Relaxed structures: SiGe

In SiGe, one Si atom in 16 was replaced by Al or Co. All runs used one cell of 32 atoms, in which the atoms and the lattice relaxed.

Co substituting for Si in SiGe (F-43m), 1 in 16, spin-polarized, relaxed in PBEsol (VASP):
{"group": "I-43m", "cell": {"a": 11.045}, "sites": [["Co", "2a", 0, 0, 0], ["Ge", "8c", 0.1194, 0.1194, 0.1194], ["Ge", "24g", 0.1254, 0.1254, 0.6254], ["Si", "6b", 0, 0, 0.5], ["Si", "24g", 0.0001, 0.2487, 0.2487]]}
